Relaxed structures: Pd3In2Sn3

Hydrostatic pressure was applied to Pd3In2Sn3. The atoms and the lattice relaxed at each pressure.

Pd3In2Sn3 (R-3m), unstable to distortion according to a learned potential, relaxed in r2SCAN+rVV10+SOC:
{"group": "R-3m", "cell": {"a": 6.6, "c": 12.821}, "sites": [["In", "3a", 0, 0, 0], ["In", "3b", 0, 0, 0.5], ["Pd", "9e", 0, 0.5, 0], ["Sn", "9d", 0, 0.5, 0.5]]}

Pd3In2Sn3 (R-3m), at 5 GPa, relaxed in r2SCAN:
{"group": "R-3m", "cell": {"a": 6.48, "c": 12.846}, "sites": [["In", "3a", 0, 0, 0], ["In", "3b", 0, 0, 0.5], ["Pd", "9e", 0, 0.5, 0], ["Sn", "9d", 0, 0.5, 0.5]]}

Pd3In2Sn3 (R-3m), at 5 GPa, relaxed in PBEsol:
{"group": "R-3m", "cell": {"a": 6.388, "c": 12.88}, "sites": [["In", "3a", 0, 0, 0], ["In", "3b", 0, 0, 0.5], ["Pd", "9e", 0, 0.5, 0], ["Sn", "9d", 0, 0.5, 0.5]]}

Pd3In2Sn3 (R-3m), at 5 GPa, relaxed in r2SCAN+rVV10+SOC:
{"group": "R-3m", "cell": {"a": 6.429, "c": 12.841}, "sites": [["In", "3a", 0, 0, 0], ["In", "3b", 0, 0, 0.5], ["Pd", "9e", 0, 0.5, 0], ["Sn", "9d", 0, 0.5, 0.5]]}

Pd3In2Sn3 (R-3m), at 5 GPa, relaxed in HSE06:
{"group": "R-3m", "cell": {"a": 6.469, "c": 12.881}, "sites": [["In", "3a", 0, 0, 0], ["In", "3b", 0, 0, 0.5], ["Pd", "9e", 0, 0.5, 0], ["Sn", "9d", 0, 0.5, 0.5]]}

Pd3In2Sn3 (R-3m), at 10 GPa, relaxed in r2SCAN:
{"group": "R-3m", "cell": {"a": 6.339, "c": 12.861}, "sites": [["In", "3a", 0, 0, 0], ["In", "3b", 0, 0, 0.5], ["Pd", "9e", 0, 0.5, 0], ["Sn", "9d", 0, 0.5, 0.5]]}

Pd3In2Sn3 (R-3m), at 10 GPa, relaxed in PBEsol:
{"group": "R-3m", "cell": {"a": 6.263, "c": 12.873}, "sites": [["In", "3a", 0, 0, 0], ["In", "3b", 0, 0, 0.5], ["Pd", "9e", 0, 0.5, 0], ["Sn", "9d", 0, 0.5, 0.5]]}

Pd3In2Sn3 (R-3m), at 10 GPa, relaxed in r2SCAN+rVV10+SOC:
{"group": "R-3m", "cell": {"a": 6.294, "c": 12.858}, "sites": [["In", "3a", 0, 0, 0], ["In", "3b", 0, 0, 0.5], ["Pd", "9e", 0, 0.5, 0], ["Sn", "9d", 0, 0.5, 0.5]]}

Pd3In2Sn3 (R-3m), at 10 GPa, relaxed in HSE06:
{"group": "R-3m", "cell": {"a": 6.328, "c": 12.883}, "sites": [["In", "3a", 0, 0, 0], ["In", "3b", 0, 0, 0.5], ["Pd", "9e", 0, 0.5, 0], ["Sn", "9d", 0, 0.5, 0.5]]}

Pd3In2Sn3 (R-3m), at 20 GPa, relaxed in r2SCAN:
{"group": "R-3m", "cell": {"a": 6.131, "c": 12.864}, "sites": [["In", "3a", 0, 0, 0], ["In", "3b", 0, 0, 0.5], ["Pd", "9e", 0, 0.5, 0], ["Sn", "9d", 0, 0.5, 0.5]]}

Pd3In2Sn3 (R-3m), at 20 GPa, relaxed in PBEsol:
{"group": "R-3m", "cell": {"a": 6.079, "c": 12.836}, "sites": [["In", "3a", 0, 0, 0], ["In", "3b", 0, 0, 0.5], ["Pd", "9e", 0, 0.5, 0], ["Sn", "9d", 0, 0.5, 0.5]]}

Pd3In2Sn3 (R-3m), at 20 GPa, relaxed in r2SCAN+rVV10+SOC:
{"group": "R-3m", "cell": {"a": 6.1, "c": 12.85}, "sites": [["In", "3a", 0, 0, 0], ["In", "3b", 0, 0, 0.5], ["Pd", "9e", 0, 0.5, 0], ["Sn", "9d", 0, 0.5, 0.5]]}

Pd3In2Sn3 (R-3m), at 20 GPa, relaxed in HSE06:
{"group": "R-3m", "cell": {"a": 6.111, "c": 12.907}, "sites": [["In", "3a", 0, 0, 0], ["In", "3b", 0, 0, 0.5], ["Pd", "9e", 0, 0.5, 0], ["Sn", "9d", 0, 0.5, 0.5]]}
